Relaxed structures: YRu2GeP

In YRu2GeP, one Ru atom in 10 was replaced by Ni or Cu. All runs used one cell of 25 atoms, in which the atoms and the lattice relaxed.

YRu2GeP (I4mm), relaxed in r2SCAN+rVV10:
{"group": "I4mm", "cell": {"a": 4.114, "c": 9.694}, "sites": [["Ge", "2a", 0, 0, 0.3766], ["P", "2a", 0, 0, 0.6335], ["Ru", "4b", 0, 0.5, 0.2416], ["Y", "2a", 0, 0, 0.0005]]}

Ni substituting for Ru in YRu2GeP (I4mm), 1 in 10, relaxed in r2SCAN:
25
Lattice="2.0413 -6.1271 -4.917 -6.1238 -2.0423 -4.917 -2.0413 6.1271 -4.917" pbc="T T T"
Ru -4.042 -2.077 -12.375
Ru -6.121 -0.018 -12.389
Y -4.09 -4.08 -9.805
Y -4.079 -0.001 -9.837
Y 0 0 -9.824
P -6.124 2.045 -8.557
P -2.041 2.04 -8.557
P -2.025 -6.135 -8.52
P -2.057 -2.035 -8.52
Ru -2.041 -4.085 -7.46
Ru -0.002 -2.024 -7.472
Ru -6.087 0.037 -7.462
Ru -2.082 0.035 -7.458
Ni -4.083 2.042 -7.457
Ru -4.099 -2.042 -7.443
Ge -4.089 -4.099 -6.138
Ge 0.006 -4.07 -6.138
Ge -4.085 0.015 -6.102
Ge 0 0 -6.131
Ge -4.08 4.069 -6.102
Y -2.045 -2.041 -4.92
Y -2.034 2.038 -4.888
P 0 0 -3.608
Ru -0.036 -2.08 -2.545
Ru -2.025 0 -2.526

Ni substituting for Ru in YRu2GeP (I4mm), 1 in 10, relaxed in PBEsol:
25
Lattice="2.0281 -6.0872 -4.89 -6.0839 -2.0289 -4.89 -2.0281 6.0872 -4.89" pbc="T T T"
Ru -4.018 -2.06 -12.309
Ru -6.084 -0.017 -12.326
Y -4.063 -4.052 -9.756
Y -4.052 0 -9.784
Y 0 0 -9.775
P -2.012 -6.094 -8.482
P -2.044 -2.022 -8.482
P -6.076 2.031 -8.513
P -2.036 2.027 -8.513
Ru -2.028 -4.058 -7.421
Ru -4.071 -2.029 -7.402
Ru 0 -2.012 -7.436
Ru -6.05 0.034 -7.422
Ru -2.066 0.031 -7.419
Ni -4.056 2.029 -7.421
Ge -4.061 -4.074 -6.089
Ge 0.006 -4.042 -6.089
Ge -4.058 0.02 -6.058
Ge 0 0 -6.082
Ge -4.054 4.038 -6.058
Y -2.032 -2.029 -4.894
Y -2.021 2.024 -4.866
P 0 0 -3.596
Ru -0.034 -2.063 -2.532
Ru -2.012 0 -2.512

Ni substituting for Ru in YRu2GeP (I4mm), 1 in 10, relaxed in r2SCAN+rVV10:
25
Lattice="2.036 -6.1112 -4.8992 -6.1077 -2.037 -4.8992 -2.036 6.1112 -4.8992" pbc="T T T"
Ru -4.031 -2.072 -12.329
Ru -6.106 -0.018 -12.344
Y -4.078 -4.07 -9.772
Y -4.068 0 -9.803
Y 0 0 -9.791
P -2.02 -6.118 -8.493
P -2.052 -2.03 -8.493
P -6.105 2.039 -8.529
P -2.038 2.035 -8.529
Ru -2.036 -4.074 -7.432
Ru -4.088 -2.037 -7.415
Ru -0.002 -2.019 -7.445
Ru -6.071 0.037 -7.434
Ru -2.076 0.035 -7.43
Ni -4.072 2.037 -7.428
Ge -4.078 -4.089 -6.112
Ge 0.006 -4.059 -6.112
Ge -4.074 0.016 -6.076
Ge 0 0 -6.104
Ge -4.07 4.058 -6.076
Y -2.039 -2.037 -4.904
Y -2.029 2.033 -4.873
P 0 0 -3.599
Ru -0.036 -2.074 -2.535
Ru -2.019 0 -2.516

Ni substituting for Ru in YRu2GeP (I4mm), 1 in 10, relaxed in HSE06:
25
Lattice="2.0368 -6.1116 -4.8833 -6.111 -2.0373 -4.8833 -2.0368 6.1116 -4.8833" pbc="T T T"
Ru -4.029 -2.078 -12.29
Ru -6.103 -0.02 -12.301
Y -4.071 -0.006 -9.774
Y 0 0 -9.755
Y -4.086 -4.072 -9.732
P -6.131 2.04 -8.497
P -2.017 2.035 -8.497
P -2.019 -6.121 -8.45
P -2.055 -2.028 -8.45
Ru -2.037 -4.074 -7.409
Ru -4.093 -2.039 -7.396
Ru -0.008 -2.017 -7.417
Ru -6.072 0.042 -7.414
Ru -2.082 0.04 -7.407
Ni -4.074 2.037 -7.408
Ge -4.082 -4.089 -6.106
Ge 0.008 -4.06 -6.106
Ge -4.077 0.004 -6.062
Ge 0 0 -6.094
Ge -4.071 4.07 -6.062
Y -2.04 -2.032 -4.891
Y -2.025 2.035 -4.849
P 0 0 -3.576
Ru -0.039 -2.079 -2.531
Ru -2.018 0.001 -2.513

Cu substituting for Ru in YRu2GeP (I4mm), 1 in 10, relaxed in r2SCAN:
25
Lattice="2.042 -6.1196 -4.9462 -6.1265 -2.04 -4.9462 -2.042 6.1196 -4.9462" pbc="T T T"
Ru -6.113 -0.024 -12.46
Ru -4.034 -2.087 -12.446
Y -4.082 -0.021 -9.913
Y 0 0 -9.879
Y -4.104 -4.071 -9.845
P -6.184 2.044 -8.651
P -1.984 2.035 -8.651
P -2.017 -6.134 -8.565
P -2.068 -2.025 -8.565
Ru -2.042 -4.08 -7.503
Ru -4.107 -2.04 -7.487
Ru -0.013 -2.016 -7.514
Ru -6.083 0.046 -7.518
Ru -2.093 0.047 -7.5
Cu -4.084 2.04 -7.467
Ge -4.096 -4.098 -6.184
Ge 0.011 -4.061 -6.184
Ge 0 0 -6.168
Ge -4.092 -0.02 -6.105
Ge -4.077 4.1 -6.105
Y -2.045 -2.019 -4.967
Y -2.023 2.031 -4.899
P 0 0 -3.632
Ru -0.043 -2.086 -2.571
Ru -2.019 0 -2.54

Cu substituting for Ru in YRu2GeP (I4mm), 1 in 10, relaxed in PBEsol:
25
Lattice="2.0288 -6.0787 -4.9183 -6.0862 -2.0262 -4.9183 -2.0288 6.0787 -4.9183" pbc="T T T"
Ru -4.011 -2.069 -12.376
Ru -6.075 -0.023 -12.393
Y -4.054 -0.018 -9.856
Y -4.076 -4.043 -9.795
Y 0 0 -9.827
P -6.134 2.031 -8.602
P -1.981 2.021 -8.602
P -2.004 -6.093 -8.525
P -2.053 -2.012 -8.525
Ru -2.029 -4.052 -7.463
Ru -0.011 -2.003 -7.474
Ru -6.046 0.043 -7.476
Ru -2.075 0.043 -7.458
Ru -4.079 -2.026 -7.445
Cu -4.057 2.026 -7.436
Ge -4.068 -4.071 -6.134
Ge 0.011 -4.034 -6.134
Ge -4.065 -0.014 -6.062
Ge 0 0 -6.116
Ge -4.05 4.066 -6.062
Y -2.032 -2.008 -4.938
Y -2.011 2.017 -4.877
P 0 0 -3.622
Ru -0.04 -2.069 -2.557
Ru -2.007 0 -2.526

Cu substituting for Ru in YRu2GeP (I4mm), 1 in 10, relaxed in r2SCAN+rVV10:
25
Lattice="2.0363 -6.1024 -4.9302 -6.1089 -2.0341 -4.9302 -2.0363 6.1024 -4.9302" pbc="T T T"
Ru -4.021 -2.081 -12.404
Ru -6.096 -0.025 -12.419
Y -4.07 -0.017 -9.882
Y -4.091 -4.06 -9.815
Y 0 0 -9.849
P -6.164 2.039 -8.626
P -1.981 2.029 -8.626
P -2.011 -6.117 -8.541
P -2.062 -2.019 -8.541
Ru -2.036 -4.068 -7.478
Ru -4.096 -2.034 -7.462
Ru -0.013 -2.01 -7.489
Ru -6.064 0.047 -7.493
Ru -2.088 0.047 -7.474
Cu -4.073 2.034 -7.442
Ge -4.085 -4.087 -6.161
Ge 0.012 -4.049 -6.161
Ge -4.08 -0.02 -6.081
Ge 0 0 -6.143
Ge -4.065 4.088 -6.081
Y -2.039 -2.017 -4.952
Y -2.018 2.026 -4.885
P 0 0 -3.626
Ru -0.045 -2.082 -2.563
Ru -2.013 0 -2.532

Cu substituting for Ru in YRu2GeP (I4mm), 1 in 10, relaxed in HSE06:
25
Lattice="2.0356 -6.0983 -4.9258 -6.107 -2.0328 -4.9258 -2.0356 6.0983 -4.9258" pbc="T T T"
Ru -4.01 -2.089 -12.395
Ru -6.086 -0.029 -12.403
Y -4.07 -0.029 -9.881
Y -4.101 -4.058 -9.793
Y 0 0 -9.833
P -6.197 2.04 -8.623
P -1.946 2.026 -8.623
P -2.004 -6.116 -8.516
P -2.067 -2.016 -8.516
Ru -2.036 -4.066 -7.471
Ru -4.101 -2.036 -7.461
Ru -0.022 -2.004 -7.477
Ru -6.055 0.057 -7.49
Ru -2.097 0.056 -7.469
Cu -4.071 2.033 -7.437
Ge -4.087 -4.086 -6.171
Ge 0.015 -4.046 -6.171
Ge -4.081 -0.04 -6.073
Ge 0 0 -6.149
Ge -4.062 4.106 -6.073
Y -2.037 -2.004 -4.955
Y -2.006 2.025 -4.867
P 0 0 -3.612
Ru -0.052 -2.09 -2.565
Ru -2.007 0.004 -2.535
